Trigonal TiAuB from first principles

The starting structure is a calculated one from the Alexandria database (agm003040521).

Method
The geometry is from r2SCAN (VASP, 520 eV cutoff) under symmetry constraints. Single-point runs followed with the hybrid HSE06 (VASP) and RPA@r2SCAN (VASP). Values from PBEsol (Quantum ESPRESSO) follow a separate relaxation.

Computing times, on virtual CPUs of a shared Intel Xeon server
Method | k-points | One run
r2SCAN (VASP) | 14×14×4 | not given
r2SCAN (GPAW) | 14×14×4 | 3.2 min on 8 CPUs
PBEsol (Quantum ESPRESSO) | 14×14×4 | not given
TPSS (VASP) | 14×14×4 | not given
HSE06 (VASP) | 12×12×4 | not given
RPA@r2SCAN (VASP) | n/a | not given
PBEsol+DMFT (w2dynamics) | 18×18×4 | not given
One run is the wall time to compute the 6-atom cell from scratch, at fixed geometry with those k-points, plus any analysis of its bands, orbitals and charges, which differs between methods. HSE06 (VASP) takes its exact exchange from every second k-point along each axis. The RPA's time for a cell covers about twenty starts of its program, on the primitive cell and several k-meshes, which count as one run. DMFT's k-points and times are for primitive cells, which can have fewer atoms, and one run covers its bands and all the iterations of its loop.

The RPA's numerical error is about 5 meV per atom in a crystal with a clear gap and 15 in one without, or at times three times that, so it doesn't resolve smaller differences. HSE06 tends to make a metal's bands too wide and its moments too large, so a GGA is often nearer to measurement. The density of states is a broadened average over interpolated bands, and can be 20% or more from the value at the Fermi level itself.

Structure
The crystal is trigonal (P-3m1). Its primitive cell in POSCAR format:
TiAuB
1.0
3.0385 0 0
-1.5193 2.6314 0
0 0 9.8066
B Ti Au
2 2 2
Direct
0.3333 0.6667 0.9978
0.6667 0.3333 0.0022
0 0 0.1586
0 0 0.8414
0.3333 0.6667 0.3777
0.6667 0.3333 0.6223

Properties
Method | Formation energy (eV/atom) | Volume per atom (Å³) | Density of states at E_F (states/eV per atom)
r2SCAN | −0.695 | 13.07 | 0.38
HSE06 | n/a | n/a | 0.27
PBEsol | −0.698 | 12.71 | 0.42
RPA@r2SCAN | −0.626 | n/a | n/a

It has no band gap in r2SCAN, and the states at the Fermi level are mainly Ti d. It has none in HSE06 either. Dynamical mean-field theory (PBEsol+DMFT in w2dynamics; U = 3.7 eV and J = 0.57 eV on Ti d) describes the paramagnet at 600 K. Such results depend on U and J. The paramagnet is a Fermi liquid. It has a mass enhancement of 1.1 and no large unscreened d moment.

Stability
At 0 K, the machine-learned potential MACE-MPA-0 finds no imaginary vibration in a supercell of 24 atoms.